Relaxed structures: Ir3Rh

The outermost plane of Rh on both faces of a (111) film of Ir3Rh was replaced by Fe, Co or Zr. The film has 16 atoms in its cell. They relaxed, at the in-plane lattice that an earlier step gave it.

A (111) film of Ir3Rh, about 9 Å thick, relaxed in PBEsol:
16
Lattice="5.3976 0 0 -2.6988 4.6744 0 0 0 19.6133" pbc="T T F"
Ir 0 1.56 6.557
Rh 2.699 1.558 6.552
Ir -1.348 3.895 6.557
Ir 1.348 3.895 6.557
Ir 1.35 0.78 8.717
Ir 4.047 0.78 8.717
Rh 0 3.116 8.727
Ir 2.699 3.115 8.717
Rh 0 0 10.887
Ir 2.699 0.001 10.896
Ir 1.35 2.337 10.896
Ir 4.047 2.337 10.896
Ir 0 1.557 13.056
Rh 2.699 1.558 13.061
Ir -1.351 3.896 13.056
Ir 1.351 3.896 13.056

A (111) film of Ir3Rh, about 9 Å thick, relaxed in r2SCAN:
16
Lattice="5.3976 0 0 -2.6988 4.6744 0 0 0 19.6133" pbc="T T F"
Ir 0 1.56 6.538
Rh 2.699 1.558 6.531
Ir -1.348 3.895 6.538
Ir 1.348 3.895 6.538
Ir 1.35 0.779 8.713
Ir 4.048 0.779 8.713
Rh 0 3.116 8.722
Ir 2.699 3.116 8.713
Rh 0 0 10.891
Ir 2.699 0.001 10.901
Ir 1.35 2.337 10.901
Ir 4.048 2.337 10.901
Ir 0 1.557 13.076
Rh 2.699 1.558 13.082
Ir -1.351 3.896 13.076
Ir 1.351 3.896 13.076

A (111) film of Ir3Rh, about 9 Å thick, with Fe for the outermost Rh, spin-polarized, relaxed in PBEsol:
16
Lattice="5.3976 0 0 -2.6988 4.6744 0 0 0 19.508" pbc="T T F"
Ir 0 1.561 6.506
Ir -1.347 3.894 6.506
Ir 1.347 3.894 6.506
Fe 2.699 1.558 6.552
Rh 0 3.116 8.637
Ir 1.355 0.782 8.662
Ir 4.042 0.782 8.662
Ir 2.699 3.109 8.662
Ir 2.699 0.007 10.846
Ir 1.355 2.334 10.846
Ir 4.042 2.334 10.846
Rh 0 0 10.871
Ir 0 1.555 13.002
Fe 2.699 1.558 12.956
Ir -1.352 3.897 13.002
Ir 1.352 3.897 13.002

A (111) film of Ir3Rh, about 9 Å thick, with Fe for the outermost Rh, spin-polarized, relaxed in r2SCAN (doubtful):
16
Lattice="5.3976 0 0 -2.6988 4.6744 0 0 0 19.508" pbc="T T F"
Ir 0 1.558 6.478
Fe 2.699 1.558 6.465
Ir -1.35 3.895 6.478
Ir 1.35 3.895 6.478
Rh 0 3.116 8.602
Ir 1.355 0.783 8.659
Ir 4.042 0.783 8.659
Ir 2.699 3.109 8.659
Ir 2.699 0.007 10.849
Ir 1.355 2.334 10.849
Ir 4.042 2.334 10.849
Rh 0 0 10.906
Ir 0 1.558 13.03
Fe 2.699 1.558 13.043
Ir -1.349 3.895 13.03
Ir 1.349 3.895 13.03

A (111) film of Ir3Rh, about 9 Å thick, with Co for the outermost Rh, spin-polarized, relaxed in PBEsol:
16
Lattice="5.3976 0 0 -2.6988 4.6744 0 0 0 19.508" pbc="T T F"
Ir 0 1.557 6.509
Ir -1.35 3.896 6.509
Ir 1.35 3.896 6.509
Co 2.699 1.558 6.595
Ir 1.358 0.784 8.661
Ir 4.04 0.784 8.661
Rh 0 3.116 8.65
Ir 2.699 3.106 8.661
Ir 2.699 0.01 10.847
Ir 1.358 2.332 10.847
Ir 4.04 2.332 10.847
Rh 0 0 10.858
Co 2.699 1.558 12.913
Ir 0 1.559 12.999
Ir -1.349 3.895 12.999
Ir 1.349 3.895 12.999

A (111) film of Ir3Rh, about 9 Å thick, with Co for the outermost Rh, spin-polarized, relaxed in r2SCAN (doubtful):
16
Lattice="5.3976 0 0 -2.6988 4.6744 0 0 0 19.508" pbc="T T F"
Ir 0 1.554 6.485
Co 2.699 1.558 6.536
Ir -1.353 3.897 6.485
Ir 1.353 3.897 6.485
Rh 0 3.116 8.621
Ir 1.354 0.782 8.657
Ir 4.043 0.782 8.657
Ir 2.699 3.11 8.657
Rh 0 0 10.887
Ir 2.699 0.006 10.851
Ir 1.354 2.334 10.851
Ir 4.043 2.334 10.851
Ir 0 1.562 13.023
Co 2.699 1.558 12.972
Ir -1.346 3.893 13.023
Ir 1.346 3.893 13.023

A (111) film of Ir3Rh, about 9 Å thick, with Zr for the outermost Rh, relaxed in PBEsol:
16
Lattice="5.3976 0 0 -2.6988 4.6744 0 0 0 19.508" pbc="T T F"
Zr 2.699 1.558 6.2
Ir 0 1.569 6.488
Ir -1.34 3.89 6.488
Ir 1.34 3.89 6.488
Rh 0 3.116 8.572
Ir 1.35 0.779 8.672
Ir 4.048 0.779 8.672
Ir 2.699 3.116 8.672
Ir 2.699 0 10.836
Ir -1.35 2.337 10.836
Ir 1.35 2.337 10.836
Rh 0 0 10.936
Ir 0 1.547 13.02
Ir -1.359 3.901 13.02
Ir 1.359 3.901 13.02
Zr 2.699 1.558 13.308

A (111) film of Ir3Rh, about 9 Å thick, with Zr for the outermost Rh, relaxed in r2SCAN:
16
Lattice="5.3976 0 0 -2.6988 4.6744 0 0 0 19.508" pbc="T T F"
Zr 2.699 1.558 6.169
Ir 0 1.569 6.463
Ir -1.34 3.89 6.463
Ir 1.34 3.89 6.463
Rh 0 3.116 8.547
Ir 1.349 0.779 8.668
Ir 4.049 0.779 8.668
Ir 2.699 3.117 8.668
Ir -1.349 2.338 10.84
Ir 1.349 2.338 10.84
Ir 0 4.673 10.84
Rh 0 0 10.961
Ir 0 1.547 13.045
Ir -1.359 3.901 13.045
Ir 1.359 3.901 13.045
Zr 2.699 1.558 13.339
